Relaxed structures: Li2HfO3

The Li and Hf atoms of Li2HfO3 were arranged in different patterns on the sites that they share. All patterns used one cell of 12 atoms with 6 of these sites, and the atoms and the lattice relaxed.

Li2HfO3 (Immm), relaxed in PBEsol (VASP):
{"group": "Immm", "cell": {"a": 3.091, "b": 4.126, "c": 9.119}, "sites": [["Hf", "2b", 0, 0.5, 0.5], ["Li", "4j", 0, 0.5, 0.1723], ["O", "2c", 0, 0, 0.5], ["O", "4i", 0, 0, 0.153]]}

Li2HfO3 (C2/m), relaxed in PBEsol (VASP):
{"group": "C2/m", "cell": {"a": 5.348, "b": 9.194, "c": 5.203, "beta": 110.53}, "sites": [["Hf", "4g", 0, 0.3322, 0], ["Li", "2a", 0, 0, 0], ["Li", "2d", 0, 0.5, 0.5], ["Li", "4h", 0, 0.1549, 0.5], ["O", "4i", 0.2267, 0.5, 0.2393], ["O", "8j", 0.2448, 0.3247, 0.7676]]}
